Relaxed structures: WMo

One point defect at a time was put into WMo: W-on-Mo antisite; W vacancy. The perfect cell has 36 atoms. Its lattice was held, and the atoms relaxed.

A neutral W-on-Mo antisite in WMo (Imma), 36-atom cell, relaxed in r2SCAN:
{"group": "Imm2", "cell": {"a": 9.471, "b": 13.407, "c": 8.941}, "sites": [["Mo", "2b", 0, 0.5, 0.125], ["Mo", "4c", 0.1667, 0.5, 0.375], ["Mo", "4c", 0.1668, 0, 0.6249], ["Mo", "4d", 0, 0.1666, 0.1249], ["Mo", "4d", 0, 0.3335, 0.8751], ["Mo", "8e", 0.1666, 0.3333, 0.625], ["Mo", "8e", 0.1666, 0.1666, 0.3751], ["W", "2a", 0, 0, 0.3751], ["W", "2a", 0, 0, 0.8748], ["W", "2b", 0, 0.5, 0.6249], ["W", "4c", 0.1666, 0.5, 0.8751], ["W", "4c", 0.1669, 0, 0.125], ["W", "4d", 0, 0.1666, 0.625], ["W", "4d", 0, 0.3333, 0.3751], ["W", "8e", 0.1666, 0.3333, 0.1248], ["W", "8e", 0.1668, 0.1668, 0.8751]]}

A neutral W-on-Mo antisite in WMo (Imma), 36-atom cell, relaxed in PBE:
{"group": "Imm2", "cell": {"a": 9.507, "b": 13.458, "c": 8.978}, "sites": [["Mo", "2b", 0, 0.5, 0.1249], ["Mo", "4c", 0.1666, 0.5, 0.3752], ["Mo", "4c", 0.1668, 0, 0.6248], ["Mo", "4d", 0, 0.1666, 0.1248], ["Mo", "4d", 0, 0.3335, 0.8752], ["Mo", "8e", 0.1666, 0.3333, 0.6249], ["Mo", "8e", 0.1666, 0.1666, 0.3752], ["W", "2a", 0, 0, 0.375], ["W", "2a", 0, 0, 0.8749], ["W", "2b", 0, 0.5, 0.625], ["W", "4c", 0.1666, 0.5, 0.875], ["W", "4c", 0.1669, 0, 0.1251], ["W", "4d", 0, 0.1666, 0.625], ["W", "4d", 0, 0.3333, 0.375], ["W", "8e", 0.1666, 0.3333, 0.1249], ["W", "8e", 0.1669, 0.1668, 0.875]]}

A neutral W vacancy in WMo (Imma), 36-atom cell, relaxed in r2SCAN:
{"group": "Imm2", "cell": {"a": 9.471, "b": 13.407, "c": 8.941}, "sites": [["Mo", "2a", 0, 0, 0.458], ["Mo", "2b", 0, 0.5, 0.2085], ["Mo", "4c", 0.165, 0.5, 0.959], ["Mo", "4c", 0.1674, 0, 0.708], ["Mo", "4d", 0, 0.1672, 0.2082], ["Mo", "4d", 0, 0.3339, 0.4613], ["Mo", "8e", 0.1662, 0.3344, 0.708], ["Mo", "8e", 0.1671, 0.166, 0.9587], ["W", "2a", 0, 0, 0.9589], ["W", "4c", 0.1646, 0.5, 0.4584], ["W", "4c", 0.1691, 0, 0.2085], ["W", "4d", 0, 0.1668, 0.7087], ["W", "4d", 0, 0.3342, 0.9552], ["W", "8e", 0.1671, 0.3319, 0.2087], ["W", "8e", 0.1673, 0.1659, 0.4575]]}

A neutral W vacancy in WMo (Imma), 36-atom cell, relaxed in PBE:
{"group": "Imm2", "cell": {"a": 9.507, "b": 13.458, "c": 8.978}, "sites": [["Mo", "2a", 0, 0, 0.4578], ["Mo", "2b", 0, 0.5, 0.2085], ["Mo", "4c", 0.1648, 0.5, 0.9589], ["Mo", "4c", 0.1675, 0, 0.708], ["Mo", "4d", 0, 0.167, 0.2082], ["Mo", "4d", 0, 0.3339, 0.4611], ["Mo", "8e", 0.166, 0.3345, 0.7081], ["Mo", "8e", 0.1671, 0.1659, 0.9587], ["W", "2a", 0, 0, 0.959], ["W", "4c", 0.1644, 0.5, 0.4586], ["W", "4c", 0.1692, 0, 0.2085], ["W", "4d", 0, 0.1668, 0.7086], ["W", "4d", 0, 0.3342, 0.9553], ["W", "8e", 0.167, 0.3318, 0.2087], ["W", "8e", 0.1673, 0.1659, 0.4575]]}
